Relaxed structures: Sn5Ge3Si4

In Sn5Ge3Si4, one Ge atom in 9 (site 1 of 3) was replaced by N, Al or Sb. All runs used one cell of 36 atoms, in which the atoms and the lattice relaxed.

Sn5Ge3Si4 (P3m1), relaxed in r2SCAN (VASP):
{"group": "P3m1", "cell": {"a": 4.189, "c": 20.979}, "sites": [["Ge", "1b", "1/3", "2/3", 0.1348], ["Ge", "1c", "2/3", "1/3", 0.3067], ["Ge", "1c", "2/3", "1/3", 0.5334], ["Si", "1b", "1/3", "2/3", 0.0194], ["Si", "1b", "1/3", "2/3", 0.6808], ["Si", "1c", "2/3", "1/3", 0.6489], ["Si", "1c", "2/3", "1/3", 0.9874], ["Sn", "1b", "1/3", "2/3", 0.3522], ["Sn", "1b", "1/3", "2/3", 0.4874], ["Sn", "1b", "1/3", "2/3", 0.8045], ["Sn", "1c", "2/3", "1/3", 0.1806], ["Sn", "1c", "2/3", "1/3", 0.8638]]}

Sn5Ge3Si4 (P3m1), relaxed in PBEsol (VASP):
{"group": "P3m1", "cell": {"a": 4.169, "c": 20.917}, "sites": [["Ge", "1b", "1/3", "2/3", 0.1342], ["Ge", "1c", "2/3", "1/3", 0.3066], ["Ge", "1c", "2/3", "1/3", 0.5339], ["Si", "1b", "1/3", "2/3", 0.0189], ["Si", "1b", "1/3", "2/3", 0.6793], ["Si", "1c", "2/3", "1/3", 0.6493], ["Si", "1c", "2/3", "1/3", 0.9889], ["Sn", "1b", "1/3", "2/3", 0.3527], ["Sn", "1b", "1/3", "2/3", 0.4875], ["Sn", "1b", "1/3", "2/3", 0.803], ["Sn", "1c", "2/3", "1/3", 0.1805], ["Sn", "1c", "2/3", "1/3", 0.8653]]}

N substituting for Ge (site 1 of 3) in Sn5Ge3Si4 (P3m1), 1 in 9, spin-polarized, relaxed in r2SCAN (VASP):
{"group": "P31m", "cell": {"a": 7.17, "c": 20.772}, "sites": [["Ge", "1a", 0, 0, 0.697], ["Ge", "2b", "1/3", "2/3", 0.4675], ["Ge", "2b", "1/3", "2/3", 0.686], ["Ge", "3c", 0, 0.3387, 0.8643], ["N", "1a", 0, 0, 0.4579], ["Si", "1a", 0, 0, 0.0105], ["Si", "1a", 0, 0, 0.3692], ["Si", "2b", "1/3", "2/3", 0.0148], ["Si", "2b", "1/3", "2/3", 0.3526], ["Si", "3c", 0, 0.3274, 0.3259], ["Si", "3c", 0, 0.3365, 0.9808], ["Sn", "1a", 0, 0, 0.1344], ["Sn", "1a", 0, 0, 0.8223], ["Sn", "2b", "1/3", "2/3", 0.1401], ["Sn", "2b", "1/3", "2/3", 0.814], ["Sn", "3c", 0, 0.2909, 0.505], ["Sn", "3c", 0, 0.3222, 0.6425], ["Sn", "3c", 0, 0.3258, 0.2011]]}

N substituting for Ge (site 1 of 3) in Sn5Ge3Si4 (P3m1), 1 in 9, spin-polarized, relaxed in PBEsol (VASP):
{"group": "P31m", "cell": {"a": 7.144, "c": 20.701}, "sites": [["Ge", "1a", 0, 0, 0.6977], ["Ge", "2b", "1/3", "2/3", 0.4684], ["Ge", "2b", "1/3", "2/3", 0.6843], ["Ge", "3c", 0, 0.3411, 0.8648], ["N", "1a", 0, 0, 0.4577], ["Si", "1a", 0, 0, 0.0085], ["Si", "1a", 0, 0, 0.3691], ["Si", "2b", "1/3", "2/3", 0.0144], ["Si", "2b", "1/3", "2/3", 0.353], ["Si", "3c", 0, 0.3269, 0.3293], ["Si", "3c", 0, 0.3375, 0.9816], ["Sn", "1a", 0, 0, 0.1329], ["Sn", "1a", 0, 0, 0.823], ["Sn", "2b", "1/3", "2/3", 0.1399], ["Sn", "2b", "1/3", "2/3", 0.8122], ["Sn", "3c", 0, 0.2888, 0.5025], ["Sn", "3c", 0, 0.3198, 0.64], ["Sn", "3c", 0, 0.3236, 0.204]]}

Al substituting for Ge (site 1 of 3) in Sn5Ge3Si4 (P3m1), 1 in 9, relaxed in r2SCAN (VASP):
{"group": "P31m", "cell": {"a": 7.241, "c": 21.079}, "sites": [["Al", "1a", 0, 0, 0.4649], ["Ge", "1a", 0, 0, 0.6919], ["Ge", "2b", "1/3", "2/3", 0.4677], ["Ge", "2b", "1/3", "2/3", 0.6948], ["Ge", "3c", 0, 0.3318, 0.8654], ["Si", "1a", 0, 0, 0.0128], ["Si", "1a", 0, 0, 0.3491], ["Si", "2b", "1/3", "2/3", 0.0114], ["Si", "2b", "1/3", "2/3", 0.3525], ["Si", "3c", 0, 0.3325, 0.98], ["Si", "3c", 0, 0.3334, 0.3195], ["Sn", "1a", 0, 0, 0.1361], ["Sn", "1a", 0, 0, 0.8175], ["Sn", "2b", "1/3", "2/3", 0.1342], ["Sn", "2b", "1/3", "2/3", 0.8198], ["Sn", "3c", 0, 0.332, 0.5136], ["Sn", "3c", 0, 0.336, 0.1964], ["Sn", "3c", 0, 0.3367, 0.6475]]}

Al substituting for Ge (site 1 of 3) in Sn5Ge3Si4 (P3m1), 1 in 9, relaxed in PBEsol (VASP):
{"group": "P31m", "cell": {"a": 7.214, "c": 21.025}, "sites": [["Al", "1a", 0, 0, 0.5355], ["Ge", "1a", 0, 0, 0.3083], ["Ge", "2b", "1/3", "2/3", 0.3049], ["Ge", "2b", "1/3", "2/3", 0.5324], ["Ge", "3c", 0, 0.6689, 0.1342], ["Si", "1a", 0, 0, 0.6517], ["Si", "1a", 0, 0, 0.9871], ["Si", "2b", "1/3", "2/3", 0.6477], ["Si", "2b", "1/3", "2/3", 0.9891], ["Si", "3c", 0, 0.6663, 0.6803], ["Si", "3c", 0, 0.6678, 0.0195], ["Sn", "1a", 0, 0, 0.1828], ["Sn", "1a", 0, 0, 0.8637], ["Sn", "2b", "1/3", "2/3", 0.1799], ["Sn", "2b", "1/3", "2/3", 0.8663], ["Sn", "3c", 0, 0.6628, 0.3528], ["Sn", "3c", 0, 0.6633, 0.8034], ["Sn", "3c", 0, 0.6681, 0.4865]]}

Sb substituting for Ge (site 1 of 3) in Sn5Ge3Si4 (P3m1), 1 in 9, relaxed in r2SCAN (VASP):
{"group": "P31m", "cell": {"a": 7.291, "c": 21.119}, "sites": [["Ge", "1a", 0, 0, 0.3064], ["Ge", "2b", "1/3", "2/3", 0.3037], ["Ge", "2b", "1/3", "2/3", 0.5373], ["Ge", "3c", 0, 0.6676, 0.1337], ["Sb", "1a", 0, 0, 0.5331], ["Si", "1a", 0, 0, 0.6572], ["Si", "1a", 0, 0, 0.9874], ["Si", "2b", "1/3", "2/3", 0.6522], ["Si", "2b", "1/3", "2/3", 0.988], ["Si", "3c", 0, 0.6642, 0.6827], ["Si", "3c", 0, 0.6673, 0.0188], ["Sn", "1a", 0, 0, 0.1799], ["Sn", "1a", 0, 0, 0.8641], ["Sn", "2b", "1/3", "2/3", 0.1781], ["Sn", "2b", "1/3", "2/3", 0.8649], ["Sn", "3c", 0, 0.6424, 0.484], ["Sn", "3c", 0, 0.6643, 0.3493], ["Sn", "3c", 0, 0.6657, 0.8059]]}

Sb substituting for Ge (site 1 of 3) in Sn5Ge3Si4 (P3m1), 1 in 9, relaxed in PBEsol (VASP):
{"group": "P31m", "cell": {"a": 7.263, "c": 21.045}, "sites": [["Ge", "1a", 0, 0, 0.3063], ["Ge", "2b", "1/3", "2/3", 0.3036], ["Ge", "2b", "1/3", "2/3", 0.5376], ["Ge", "3c", 0, 0.6678, 0.1335], ["Sb", "1a", 0, 0, 0.5329], ["Si", "1a", 0, 0, 0.6574], ["Si", "1a", 0, 0, 0.9875], ["Si", "2b", "1/3", "2/3", 0.6527], ["Si", "2b", "1/3", "2/3", 0.9884], ["Si", "3c", 0, 0.6644, 0.6828], ["Si", "3c", 0, 0.6674, 0.0183], ["Sn", "1a", 0, 0, 0.1798], ["Sn", "1a", 0, 0, 0.8642], ["Sn", "2b", "1/3", "2/3", 0.178], ["Sn", "2b", "1/3", "2/3", 0.8653], ["Sn", "3c", 0, 0.642, 0.4838], ["Sn", "3c", 0, 0.6643, 0.3494], ["Sn", "3c", 0, 0.6656, 0.8059]]}
